Relaxed structures: BaSrTiO4

One point defect at a time was put into BaSrTiO4: O vacancy (site 1 of 3); Ba-on-Sr antisite; Ba vacancy. The perfect cell has 35 atoms. Its lattice was held, and the atoms relaxed.

A neutral O vacancy (site 1 of 3) in BaSrTiO4 (I4mm), 35-atom cell, spin-polarized, relaxed in PBEsol (VASP):
{"group": "I4", "cell": {"a": 8.807, "c": 12.949}, "sites": [["Ba", "2a", 0, 0, 0.6428], ["Ba", "8c", 0.1026, 0.3051, 0.1475], ["O", "2a", 0, 0, 0.1566], ["O", "4b", 0, 0.5, 0.4963], ["O", "8c", 0.0972, 0.2987, 0.347], ["O", "8c", 0.098, 0.8046, 0.9899], ["O", "8c", 0.099, 0.8001, 0.497], ["O", "8c", 0.1031, 0.3011, 0.6549], ["Sr", "2a", 0, 0, 0.3626], ["Sr", "8c", 0.1055, 0.311, 0.8618], ["Ti", "2a", 0, 0, 0.0133], ["Ti", "8c", 0.1022, 0.3003, 0.498]]}

A neutral Ba-on-Sr antisite in BaSrTiO4 (I4mm), 35-atom cell, relaxed in PBEsol (VASP):
{"group": "I4", "cell": {"a": 8.807, "c": 12.949}, "sites": [["Ba", "2a", 0, 0, 0.5529], ["Ba", "2a", 0, 0, 0.8472], ["Ba", "8c", 0.1009, 0.3014, 0.3477], ["O", "2a", 0, 0, 0.0466], ["O", "2a", 0, 0, 0.3487], ["O", "4b", 0, 0.5, 0.1993], ["O", "8c", 0.0992, 0.7997, 0.196], ["O", "8c", 0.1003, 0.3087, 0.5486], ["O", "8c", 0.1009, 0.2999, 0.8546], ["O", "8c", 0.1015, 0.7978, 0.6964], ["Sr", "8c", 0.0971, 0.3, 0.0596], ["Ti", "2a", 0, 0, 0.1977], ["Ti", "8c", 0.1011, 0.3014, 0.6991]]}

A neutral Ba vacancy in BaSrTiO4 (I4mm), 35-atom cell, spin-polarized, relaxed in PBEsol (VASP):
{"group": "I4", "cell": {"a": 8.807, "c": 12.949}, "sites": [["Ba", "8c", 0.107, 0.3005, 0.1487], ["O", "2a", 0, 0, 0.1576], ["O", "2a", 0, 0, 0.8533], ["O", "4b", 0, 0.5, 0.4938], ["O", "8c", 0.0991, 0.8, 0.9976], ["O", "8c", 0.1019, 0.3144, 0.6498], ["O", "8c", 0.1022, 0.7967, 0.4921], ["O", "8c", 0.1046, 0.3069, 0.3473], ["Sr", "2a", 0, 0, 0.3657], ["Sr", "8c", 0.0951, 0.2961, 0.8584], ["Ti", "2a", 0, 0, 0.9985], ["Ti", "8c", 0.0966, 0.2951, 0.5034]]}
